Relaxed structures: BaMn3As3

Films of BaMn3As3 with (0001) faces were cut to different thicknesses. Each has the bulk's composition, and bare surfaces. Indices refer to the conventional cell of the ordered crystal (P63/m). The in-plane lattice was held at the bulk's, and all atoms relaxed.

BaMn3As3 (P63/m), spin-polarized, relaxed in r2SCAN (doubtful):
{"group": "P6_3/m", "cell": {"a": 8.96, "c": 4.607}, "sites": [["As", "6h", 0.057, 0.3487, 0.75], ["Ba", "2c", "1/3", "2/3", 0.25], ["Mn", "6h", 0.033, 0.2114, 0.25]]}

The (0001) surface of BaMn3As3 (P63/m), 4.1 Å film, spin-polarized, relaxed in PBEsol:
14
Lattice="8.6584 0 0 -4.3292 7.4984 0 0 0 15.0376" pbc="T T F"
As 1.33 2.314 6.399
As -2.991 5.189 6.399
As 1.66 7.494 6.399
Mn 1.318 0.002 6.594
Mn 7.998 1.14 6.594
Mn 3.672 6.356 6.594
Ba 4.329 2.499 7.509
Ba 0 4.999 7.529
Mn 0.657 1.143 8.443
Mn -3.668 6.358 8.443
Mn 3.011 7.496 8.443
As 2.669 0.005 8.638
As 7.32 2.309 8.638
As 2.999 5.185 8.638

The (0001) surface of BaMn3As3 (P63/m), 4.1 Å film, spin-polarized, relaxed in r2SCAN (doubtful):
14
Lattice="8.962 0 0 -4.481 7.7613 0 0 0 15.0376" pbc="T T F"
As 6.193 -0.001 6.164
As 1.384 2.398 6.164
As -3.096 5.364 6.164
Mn 1.841 0 6.419
Mn -0.921 1.595 6.419
Mn 3.561 6.166 6.419
Ba 4.481 2.587 7.52
Ba 0 5.174 7.517
Mn 7.12 0 8.618
Mn 0.92 1.595 8.618
Mn -3.56 6.167 8.618
As 2.769 0.001 8.873
As -1.385 2.398 8.873
As 3.097 5.363 8.873

The (0001) surface of BaMn3As3 (P63/m), 6.1 Å film, spin-polarized, relaxed in PBEsol:
21
Lattice="8.6584 0 0 -4.3292 7.4984 0 0 0 17.0751" pbc="T T F"
As 5.96 0.382 6.41
As 1.68 2.146 6.41
Ba 0 4.999 6.391
As 5.348 4.971 6.41
Mn -0.539 1.348 6.592
Mn 3.431 6.358 6.592
Mn -2.892 7.291 6.592
Mn 7.244 0.233 8.538
Mn 0.909 1.108 8.538
Ba 4.329 2.499 8.538
As -0.959 2.681 8.538
As 2.487 5.327 8.538
Mn 4.835 6.157 8.538
As -1.528 6.988 8.538
Mn -0.539 1.348 10.483
Mn 3.431 6.358 10.483
Mn -2.892 7.291 10.483
As 5.96 0.382 10.665
As 1.68 2.146 10.665
Ba 0 4.999 10.684
As 5.348 4.971 10.665

The (0001) surface of BaMn3As3 (P63/m), 6.1 Å film, spin-polarized, relaxed in r2SCAN (doubtful):
21
Lattice="8.962 0 0 -4.481 7.7613 0 0 0 17.0751" pbc="T T F"
As 6.183 0.23 6.116
As 1.588 2.292 6.116
As 5.672 5.24 6.116
Mn -0.766 1.583 6.259
Mn 3.493 6.306 6.259
Mn -2.727 7.634 6.259
Ba 0 5.174 6.413
Mn 7.114 0.156 8.538
Mn 1.059 1.523 8.538
Ba 4.481 2.587 8.538
As -1.14 2.672 8.538
As 2.737 5.438 8.538
Mn 5.27 6.083 8.538
As -1.597 7.412 8.538
Ba 0 5.174 10.662
Mn -0.766 1.583 10.816
Mn 3.493 6.306 10.816
Mn -2.727 7.634 10.816
As 6.183 0.23 10.959
As 1.588 2.292 10.959
As 5.672 5.24 10.959

The (0001) surface of BaMn3As3 (P63/m), 8.2 Å film, spin-polarized, relaxed in PBEsol:
28
Lattice="8.6584 0 0 -4.3292 7.4984 0 0 0 19.1127" pbc="T T F"
As 5.991 0.356 6.387
As 1.642 2.132 6.387
As 5.355 5.011 6.387
Ba 0 4.999 6.46
Mn -0.495 1.198 6.615
Mn 3.539 6.471 6.615
Mn -3.044 7.328 6.615
Ba 4.329 2.499 8.173
Mn 7.24 0.242 8.508
Mn 0.919 1.108 8.508
Mn 4.829 6.149 8.508
As -0.939 2.609 8.586
As 2.539 5.381 8.586
As -1.6 7.007 8.586
As 5.929 0.492 10.527
As 1.79 2.118 10.527
As 5.268 4.889 10.527
Mn -0.5 1.349 10.604
Mn 3.41 6.391 10.604
Mn -2.911 7.257 10.604
Ba 0 4.999 10.94
Mn 7.373 0.171 12.497
Mn 0.79 1.028 12.497
Mn 4.824 6.3 12.497
As -1.026 2.488 12.726
Ba 4.329 2.499 12.652
As 2.688 5.366 12.726
As -1.662 7.143 12.726

The (0001) surface of BaMn3As3 (P63/m), 10.2 Å film, spin-polarized, relaxed in PBEsol:
35
Lattice="8.6584 0 0 -4.3292 7.4984 0 0 0 21.1502" pbc="T T F"
As 5.99 0.349 6.395
As 1.636 2.137 6.395
Ba 0 4.999 6.382
As 5.361 5.013 6.395
Mn -0.499 1.195 6.619
Mn 3.544 6.469 6.619
Mn -3.045 7.333 6.619
Ba 4.329 2.499 8.196
Mn 7.238 0.252 8.528
Mn 0.928 1.104 8.528
Mn 4.821 6.142 8.528
As -0.936 2.602 8.573
As 2.544 5.386 8.573
As -1.607 7.008 8.573
As 5.933 0.568 10.575
Mn -0.445 1.321 10.575
As 1.855 2.077 10.575
As 5.2 4.854 10.575
Ba 0 4.999 10.575
Mn 3.408 6.452 10.575
Mn -2.963 7.224 10.575
Mn 7.238 0.252 12.622
Mn 0.928 1.104 12.622
As -0.936 2.602 12.577
As 2.544 5.386 12.577
Mn 4.821 6.142 12.622
As -1.607 7.008 12.577
Ba 4.329 2.499 12.954
Mn -0.499 1.195 14.531
Mn 3.544 6.469 14.531
Mn -3.045 7.333 14.531
As 5.99 0.349 14.756
As 1.636 2.137 14.756
Ba 0 4.999 14.768
As 5.361 5.013 14.756
